Relaxed structures: VMoN

In VMoN, every V atom was replaced by Ta or W. Each began in the structure of VMoN, and the atoms and the lattice relaxed within its symmetry.

VMoN (P4/nmm), relaxed in optB86b-vdW (VASP):
{"group": "P4/nmm", "origin": 2, "cell": {"a": 2.901, "c": 7.861}, "sites": [["Mo", "2c", 0.25, 0.25, 0.3846], ["N", "2c", 0.25, 0.25, 0.1233], ["V", "2c", 0.25, 0.25, 0.8568]]}

VMoN (P4/nmm), relaxed in vdW-DF2 (VASP):
{"group": "P4/nmm", "origin": 2, "cell": {"a": 2.969, "c": 8.08}, "sites": [["Mo", "2c", 0.25, 0.25, 0.385], ["N", "2c", 0.25, 0.25, 0.1235], ["V", "2c", 0.25, 0.25, 0.8542]]}

TaMoN (P4/nmm), relaxed in optB86b-vdW (VASP):
{"group": "P4/nmm", "origin": 2, "cell": {"a": 3.081, "c": 7.802}, "sites": [["Mo", "2c", 0.25, 0.25, 0.4033], ["N", "2c", 0.25, 0.25, 0.1241], ["Ta", "2c", 0.25, 0.25, 0.8346]]}

TaMoN (P4/nmm), relaxed in vdW-DF2 (VASP):
{"group": "P4/nmm", "origin": 2, "cell": {"a": 3.149, "c": 8.049}, "sites": [["Mo", "2c", 0.25, 0.25, 0.4033], ["N", "2c", 0.25, 0.25, 0.123], ["Ta", "2c", 0.25, 0.25, 0.8322]]}

WMoN (P4/nmm), relaxed in optB86b-vdW (VASP):
{"group": "P4/nmm", "origin": 2, "cell": {"a": 3.036, "c": 7.78}, "sites": [["Mo", "2c", 0.25, 0.25, 0.3923], ["N", "2c", 0.25, 0.25, 0.1191], ["W", "2c", 0.25, 0.25, 0.8346]]}

WMoN (P4/nmm), relaxed in vdW-DF2 (VASP):
{"group": "P4/nmm", "origin": 2, "cell": {"a": 3.11, "c": 8.03}, "sites": [["Mo", "2c", 0.25, 0.25, 0.3924], ["N", "2c", 0.25, 0.25, 0.1188], ["W", "2c", 0.25, 0.25, 0.8325]]}

WMoN (P4/nmm), relaxed in HSE06 (our DFT code):
{"group": "P4/nmm", "origin": 2, "cell": {"a": 3.018, "c": 7.745}, "sites": [["Mo", "2c", 0.25, 0.25, 0.3917], ["N", "2c", 0.25, 0.25, 0.119], ["W", "2c", 0.25, 0.25, 0.8341]]}

WMoN (P4/nmm), held on the lattice of VMoN, relaxed in r2SCAN (our DFT code):
{"group": "P4/nmm", "origin": 2, "cell": {"a": 2.903, "c": 7.841}, "sites": [["Mo", "2c", 0.25, 0.25, 0.3897], ["N", "2c", 0.25, 0.25, 0.1154], ["W", "2c", 0.25, 0.25, 0.8354]]}

WMoN (P4/nmm), held on the lattice of VMoN, relaxed in PBEsol (our DFT code):
{"group": "P4/nmm", "origin": 2, "cell": {"a": 2.88, "c": 7.83}, "sites": [["Mo", "2c", 0.25, 0.25, 0.3894], ["N", "2c", 0.25, 0.25, 0.116], ["W", "2c", 0.25, 0.25, 0.8374]]}

WMoN (P4/nmm), held on the lattice of VMoN, relaxed in optB86b-vdW (VASP):
{"group": "P4/nmm", "origin": 2, "cell": {"a": 2.901, "c": 7.862}, "sites": [["Mo", "2c", 0.25, 0.25, 0.39], ["N", "2c", 0.25, 0.25, 0.1155], ["W", "2c", 0.25, 0.25, 0.8358]]}

WMoN (P4/nmm), held on the lattice of VMoN, relaxed in vdW-DF2 (VASP):
{"group": "P4/nmm", "origin": 2, "cell": {"a": 2.969, "c": 8.078}, "sites": [["Mo", "2c", 0.25, 0.25, 0.3905], ["N", "2c", 0.25, 0.25, 0.1151], ["W", "2c", 0.25, 0.25, 0.8341]]}

WMoN (P4/nmm), held on the lattice of VMoN, relaxed in r2SCAN+SOC (our DFT code):
{"group": "P4/nmm", "origin": 2, "cell": {"a": 2.901, "c": 7.849}, "sites": [["Mo", "2c", 0.25, 0.25, 0.3897], ["N", "2c", 0.25, 0.25, 0.1152], ["W", "2c", 0.25, 0.25, 0.8354]]}

WMoN (P4/nmm), held on the lattice of VMoN, relaxed in HSE06 (our DFT code):
{"group": "P4/nmm", "origin": 2, "cell": {"a": 2.909, "c": 7.658}, "sites": [["Mo", "2c", 0.25, 0.25, 0.3912], ["N", "2c", 0.25, 0.25, 0.1173], ["W", "2c", 0.25, 0.25, 0.8349]]}
